Relaxed structures: CsScHgF6

One point defect at a time was put into CsScHgF6: F interstitial; Ne interstitial; Kr interstitial. The perfect cell has 27 atoms. Its lattice was held, and the atoms relaxed.

CsScHgF6 (P312), relaxed in r2SCAN:
{"group": "P312", "cell": {"a": 5.933, "c": 6.204}, "sites": [["Cs", "1a", 0, 0, 0], ["F", "6l", 0.035, 0.4055, 0.685], ["Hg", "1f", "2/3", "1/3", 0.5], ["Sc", "1d", "1/3", "2/3", 0.5]]}

CsScHgF6 (P312), relaxed in HSE06:
{"group": "P312", "cell": {"a": 5.957, "c": 6.275}, "sites": [["Cs", "1a", 0, 0, 0], ["F", "6l", 0.406, 0.035, 0.3183], ["Hg", "1d", "1/3", "2/3", 0.5], ["Sc", "1f", "2/3", "1/3", 0.5]]}

A neutral F interstitial in CsScHgF6 (P312), 27-atom cell, spin-polarized, relaxed in r2SCAN:
{"group": "R32", "cell": {"a": 10.276, "c": 18.611}, "sites": [["Cs", "9d", 0, 0.6216, 0], ["F", "3a", 0, 0, 0], ["F", "18f", 0.0329, 0.2033, 0.569], ["F", "18f", 0.0814, 0.5111, 0.5725], ["F", "18f", 0.0845, 0.2038, 0.2009], ["Hg", "3b", 0, 0, 0.5], ["Hg", "6c", 0, 0, 0.1182], ["Sc", "9e", 0, 0.3393, 0.5]]}

A neutral F interstitial in CsScHgF6 (P312), 27-atom cell, spin-polarized, relaxed in PBEsol:
{"group": "R32", "cell": {"a": 10.243, "c": 18.496}, "sites": [["Cs", "9d", 0, 0.6234, 0], ["F", "3a", 0, 0, 0], ["F", "18f", 0.0334, 0.2031, 0.5694], ["F", "18f", 0.0805, 0.5108, 0.5724], ["F", "18f", 0.0845, 0.204, 0.2017], ["Hg", "3b", 0, 0, 0.5], ["Hg", "6c", 0, 0, 0.1186], ["Sc", "9e", 0, 0.3392, 0.5]]}

A neutral Ne interstitial in CsScHgF6 (P312), 27-atom cell, relaxed in r2SCAN:
{"group": "R32", "cell": {"a": 10.276, "c": 18.611}, "sites": [["Cs", "9d", 0, 0.6655, 0], ["F", "18f", 0.0749, 0.222, 0.2287], ["F", "18f", 0.0749, 0.2216, 0.5617], ["F", "18f", 0.0763, 0.2222, 0.894], ["Hg", "3b", 0, 0, 0.5], ["Hg", "6c", 0, 0, 0.1676], ["Ne", "3a", 0, 0, 0], ["Sc", "9e", 0, 0.3333, 0.5]]}

A neutral Ne interstitial in CsScHgF6 (P312), 27-atom cell, relaxed in PBEsol:
{"group": "R32", "cell": {"a": 10.243, "c": 18.496}, "sites": [["Cs", "9d", 0, 0.6648, 0], ["F", "18f", 0.0751, 0.2218, 0.5622], ["F", "18f", 0.0754, 0.2227, 0.2294], ["F", "18f", 0.0769, 0.2223, 0.8939], ["Hg", "3b", 0, 0, 0.5], ["Hg", "6c", 0, 0, 0.1685], ["Ne", "3a", 0, 0, 0], ["Sc", "9e", 0, 0.3333, 0.5]]}

A neutral Ne interstitial in CsScHgF6 (P312), 27-atom cell, relaxed in HSE06:
{"group": "R32", "cell": {"a": 10.317, "c": 18.824}, "sites": [["Cs", "9d", 0, 0.6648, 0], ["F", "18f", 0.0745, 0.2221, 0.228], ["F", "18f", 0.0749, 0.2216, 0.5605], ["F", "18f", 0.0762, 0.2218, 0.8925], ["Hg", "3b", 0, 0, 0.5], ["Hg", "6c", 0, 0, 0.1685], ["Ne", "3a", 0, 0, 0], ["Sc", "9e", 0, 0.3334, 0.5]]}

A neutral Kr interstitial in CsScHgF6 (P312), 27-atom cell, relaxed in r2SCAN:
28
Lattice="2.9664 5.138 -6.2037 2.9664 -5.138 -6.2037 -5.9328 0 -6.2037" pbc="T T T"
F 0.555 -1.152 -15.472
F 3.375 0.132 -14.613
F -1.484 -2.72 -14.016
F -2.04 3.143 -14.026
F 1.27 1.804 -13.627
Cs -0.119 -0.515 -12.081
Cs 5.233 0.044 -12.112
F -1.507 1.804 -10.535
F -1.518 -3.251 -10.174
F 2.273 0.288 -10.161
F 1.247 -2.72 -10.146
F 1.802 3.143 -10.136
F -3.613 0.132 -9.549
Sc -3.047 2.03 -9.241
Hg -0.244 3.225 -9.158
Hg 2.848 -1.607 -8.979
Sc 2.848 1.851 -8.979
Hg -2.96 -1.913 -8.801
Sc -0.157 -3.108 -8.717
F -0.792 -1.152 -8.69
F 3.422 0.288 -7.798
F -1.686 1.887 -7.785
F 1.261 2.13 -7.779
F 1.303 -2.494 -7.438
Kr -3.085 -0.296 -5.877
Cs 0.462 0.044 -5.847
F 1.426 2.644 -4.317
F 1.468 -3.008 -3.976

A neutral Kr interstitial in CsScHgF6 (P312), 27-atom cell, relaxed in PBEsol:
28
Lattice="2.9569 5.1216 -6.1654 2.9569 -5.1216 -6.1654 -5.9139 0 -6.1654" pbc="T T T"
F 0.59 -1.146 -15.469
F 3.377 0.142 -14.5
F -1.457 -2.685 -13.941
F -2.045 3.125 -13.931
F 1.235 1.74 -13.542
Cs -0.119 -0.521 -12.007
Cs 5.224 0.063 -12.031
F -1.472 1.74 -10.471
F -1.495 -3.191 -10.125
F 1.22 -2.685 -10.072
F 2.28 0.274 -10.116
F 1.808 3.125 -10.082
F -3.614 0.142 -9.513
Sc -3.018 2.026 -9.212
Hg -0.23 3.221 -9.118
Hg 2.838 -1.618 -8.924
Sc 2.838 1.824 -8.924
Hg -2.964 -1.901 -8.73
Sc -0.176 -3.095 -8.636
F -0.827 -1.146 -8.544
F 3.397 0.274 -7.731
F -1.699 1.93 -7.723
F 1.247 2.102 -7.738
F 1.284 -2.475 -7.366
Kr -3.075 -0.303 -5.841
Cs 0.453 0.063 -5.817
F 1.436 2.646 -4.317
F 1.473 -3.02 -3.945
